Relaxed structures from a DFT study of interstitial As in Sb2Te3 (R-3m)

They can include metastable forms and reference structures, such as a clean host or a free molecule. Learned potentials proposed many of the starting structures, and made any amorphous part.

A periodic cell (AsSb20Te30, charge -1), relaxed in DD-RSH-CAM:
51
Lattice="10.7161 -3.7122 0 -4.2864 2.4748 -10.3073 0 14.8487 0" pbc="T T T"
Te 2.158 6.116 -10.298
Te 0.048 9.964 -10.295
Te -2.169 13.685 -10.268
Sb 2.178 1.067 -8.475
Sb 6.423 1.103 -8.472
Sb -0.141 5.013 -8.463
Sb -2.154 8.742 -8.452
Sb 4.288 12.205 -8.458
Sb 4.386 4.607 -8.34
Sb 2.175 8.589 -8.346
Sb 6.379 8.609 -8.306
Sb -0.022 12.398 -8.286
Sb -2.158 16.054 -8.307
Te 4.282 -0.216 -6.818
As 3.177 2.842 -6.687
Te -2.254 3.735 -6.708
Te 6.588 3.679 -6.717
Te 4.26 7.309 -6.691
Te -0.136 7.515 -6.746
Te 2.123 11.13 -6.637
Te 6.365 11.131 -6.617
Te -2.177 11.17 -6.61
Te -0.022 14.937 -6.578
Te 1.414 4.612 -6.111
Te 8.602 9.785 -3.859
Te 6.416 6.067 -3.799
Te 2.152 13.534 -3.773
Te 6.429 -1.288 -3.736
Te 0.013 2.413 -3.721
Te 8.558 2.373 -3.736
Te 0.038 9.793 -3.717
Te 4.287 9.822 -3.72
Te 4.327 2.494 -3.58
Te 2.226 6.353 -3.46
Sb 8.581 -2.602 -2.099
Sb 8.528 4.887 -2.107
Sb 6.445 8.615 -2.083
Sb -0.023 12.277 -2.103
Sb 4.287 12.3 -2.072
Sb 2.125 1.183 -2.031
Sb 0.002 4.963 -2.007
Sb 6.423 1.175 -1.942
Sb 4.372 4.94 -1.88
Sb 2.133 8.71 -1.777
Te 6.43 10.97 -0.181
Te 8.558 -0.144 -0.128
Te 2.063 3.74 -0.1
Te 10.67 3.732 -0.06
Te 8.574 7.294 -0.105
Te -0.022 14.786 -0.077
Te 4.279 -0.026 -0.019

A periodic cell (AsSb20Te30, charge -3), relaxed in DD-RSH-CAM:
51
Lattice="10.7161 -3.7122 0 -4.2864 2.4748 -10.3073 0 14.8487 0" pbc="T T T"
Te 4.409 2.688 -10.282
Te 2.145 6.239 -10.293
Te 4.295 9.921 -10.272
Te 6.445 13.568 -10.245
Sb -2.175 8.34 -8.624
Sb 2.242 1.434 -8.451
Sb 0.025 4.849 -8.389
Sb 2.119 8.715 -8.361
Sb 4.084 12.493 -8.444
Sb 6.466 1.139 -8.274
Sb 4.344 5.1 -8.274
Sb 6.638 8.643 -8.046
Sb -0.223 12.479 -7.986
Sb -2.175 15.749 -7.97
Te -0.058 7.333 -6.76
Te -2.149 10.449 -6.763
Te 4.212 0.114 -6.701
Te 6.444 3.71 -6.666
Te -2.133 3.732 -6.588
Te 2.196 3.852 -6.622
Te 2.061 11.176 -6.59
Te 5.984 11.58 -6.57
Te 4.28 7.576 -6.486
As -2.218 13.48 -6.474
Te 0.458 15.18 -6.522
Te 4.33 2.396 -3.75
Te 2.217 6.151 -3.812
Te 2.105 13.475 -3.802
Te -0.012 2.476 -3.682
Te 8.58 2.475 -3.687
Te 6.467 6.222 -3.653
Te 4.343 9.847 -3.7
Te -0.002 9.937 -3.665
Te 6.49 -1.214 -3.618
Te 8.589 10.032 -3.38
Sb 2.136 1.193 -2.152
Sb 0.047 4.992 -2.052
Sb 8.574 4.926 -2.023
Sb 4.277 4.977 -2.018
Sb 2.157 8.698 -2.044
Sb 4.253 12.364 -2.03
Sb 6.38 1.179 -1.915
Sb 0.071 12.376 -1.857
Sb 6.44 8.65 -1.84
Sb 8.584 -2.408 -1.734
Te 2.186 3.48 -0.229
Te 4.212 -0.071 -0.062
Te 0.061 7.435 -0.074
Te 2.174 11.063 -0.123
Te 6.292 11.263 -0.064
Te 4.262 7.407 -0.019

A periodic cell (AsSb20Te30, charge -3), relaxed in DD-RSH-CAM:
51
Lattice="10.7161 -3.7122 0 -4.2864 2.4748 -10.3073 0 14.8487 0" pbc="T T T"
Te 4.397 2.676 -10.288
Te 2.156 6.251 -10.256
Te -0.023 9.894 -10.296
Te 4.312 9.91 -10.255
Te 6.446 13.574 -10.256
Sb -2.175 8.311 -8.562
Sb 2.236 1.454 -8.486
Sb 0.011 4.859 -8.404
Sb 2.122 8.716 -8.383
Sb 4.084 12.491 -8.415
Sb 4.322 5.088 -8.301
Sb 6.441 1.144 -8.237
Sb 6.722 8.414 -8.091
Sb -2.327 15.777 -7.969
Sb -0.11 12.709 -7.935
Te 4.178 0.131 -6.713
Te 6.422 3.662 -6.663
Te -0.028 7.328 -6.741
Te -2.137 10.421 -6.714
Te -2.138 3.738 -6.591
Te 2.174 3.846 -6.642
Te 2.07 11.207 -6.587
Te 4.305 7.568 -6.519
Te 5.968 11.611 -6.504
As -2.268 13.49 -6.513
Te 0.457 15.195 -6.507
Te 2.243 6.149 -3.809
Te 2.113 13.478 -3.796
Te 4.326 2.414 -3.738
Te -0.024 2.459 -3.725
Te 8.584 2.496 -3.702
Te 4.36 9.826 -3.712
Te 0.02 9.939 -3.665
Te 6.476 -1.183 -3.608
Te 6.477 6.215 -3.636
Te 8.587 10.009 -3.399
Sb 2.116 1.23 -2.18
Sb 0.037 5.001 -2.102
Sb 2.181 8.714 -2.069
Sb 8.593 4.926 -2.042
Sb 4.267 5.009 -1.978
Sb 4.245 12.343 -2.047
Sb 6.335 1.165 -1.892
Sb 6.473 8.614 -1.81
Sb 0.092 12.395 -1.842
Sb 8.573 -2.437 -1.75
Te 2.169 3.493 -0.227
Te 4.204 -0.067 -0.079
Te 0.079 7.357 -0.101
Te 2.183 11.061 -0.135
Te 6.313 11.263 -0.07
